Crystal record: SrYFe4O7 (C2)

The starting structure is that of BaYFe4O7 (I-4), with Ba replaced by Sr.

Method
VASP relaxed the atoms and the lattice in PBE+U, with PBE PAW potentials (O, Fe_pv, Sr_sv, Y_sv), a 520 eV cutoff, Gaussian smearing of 0.05 eV, U = 5.3 eV on Fe d and 4×4×3 k-points along the computed cell's own vectors. r2SCAN was run once at that geometry, with no U, from the same starting spins. The spins are collinear and spin–orbit coupling is left out, so no moment has an orbital part. An atom's moment is the part within a sphere round it, so the atoms' moments needn't add up to the cell's. In a test, such moments on V to Ni lay typically 0.2 to 0.4 μB from measured ordered moments. In a test, a search of spin orders like the one below ended with antiparallel spins for three in four known antiferromagnets, and with parallel ones for seven in eight ferromagnets.

Computing times, on virtual CPUs of a shared Intel Xeon server
Method | k-points | Work | Runs | Total CPU time
PBE+U (VASP) | 4×4×3 | 1 cell of 26 atoms, relaxed | 11 | 18 h
r2SCAN (VASP) | 4×4×3 | 1 cell of 26 atoms, fixed geometry | 1 | 3 h
A total includes any relaxation, mostly from another method's geometry, and further runs for band edges, spin states, other properties or references, whose cells and meshes can differ.

A machine-learned potential finds that the relaxed structure, once disturbed, distorts and gains about 18 meV per atom or more. The PBE+U formation energy is against the pure elements, each relaxed by the same method but with no U on Fe. It includes the fitted corrections of Wang et al. (2021) that the Materials Project uses: −0.687 eV for each O and −2.256 eV for each Fe. In a test on known compounds, such values lay typically 0.05 eV per atom from measured enthalpies, and over 0.18 in one case of ten. It doesn't show whether the crystal is stable against other compounds.

Structure
The crystal is monoclinic (C2). Its 26-atom cell in POSCAR format:
SrYFe4O7
1.0
-3.1714 3.2072 4.589
3.1714 -3.2072 4.589
6.1484 6.2201 0
O Fe Sr Y
14 8 2 2
Direct
0.7894 0.2819 0.0649
0.7819 0.2894 0.4351
0.4047 0.5374 0.2514
0.0374 0.9047 0.2486
0.7459 0.7459 0
0.2453 0.2453 0
0.4924 0.9924 0.25
0.2894 0.7819 0.5649
0.2819 0.7894 0.9351
0.9047 0.0374 0.7514
0.5374 0.4047 0.7486
0.2459 0.2459 0.5
0.7453 0.7453 0.5
0.9924 0.4924 0.75
0.7745 0.9864 0.3601
0.4864 0.2745 0.1399
0.2582 0.9774 0.3961
0.4774 0.7582 0.1039
0.2745 0.4864 0.8601
0.9864 0.7745 0.6399
0.7582 0.4774 0.8961
0.9774 0.2582 0.6039
0.0031 0.5031 0.25
0.5031 0.0031 0.75
0.0032 0.0032 0
0.5032 0.5032 0.5

Spin moments in μB, in the same order of atoms:
PBE+U: 0.12 0.12 −0.02 −0.02 0.00 0.00 −0.13 −0.12 −0.12 0.02 0.02 0.00 0.00 0.13 3.68 3.68 −3.94 −3.94 −3.68 −3.68 3.94 3.94 0.00 0.00 0.00 0.00
r2SCAN: 0.18 0.18 0.00 0.00 0.00 0.00 −0.09 −0.18 −0.18 0.00 0.00 0.00 0.00 0.09 3.56 3.56 −3.70 −3.70 −3.56 −3.56 3.70 3.70 0.00 0.00 0.00 0.00

Results
Net spin moment of the 26-atom cell: PBE+U gives 0.00 μB, r2SCAN gives 0.00 μB
Formation energy: PBE+U gives −2.222 eV/atom
Volume: PBE+U gives 13.92 Å³ per atom

In PBE+U the state given has antiparallel spins that cancel, and a gap at the computed k-points. Its spins started with sizes of 5 μB on Fe. The cell was doubled to hold this order. The crystal was first relaxed from a start with parallel spins, and two other patterns of signs were then tried at that geometry. The lower lay 56 meV per atom of Fe below the first state, so it was relaxed in its turn and is the one given. The first had parallel spins, with a net moment of 34.00 μB for this cell. An order that wasn't tried may lie lower. The relaxation kept the symmetry of the atoms and their starting spins. Any distortions of under 0.02 Å were then averaged out. The crystal started in the space group I-4 and ended in C2. That change may belong to this one state at 0 K, and need not be seen in a sample.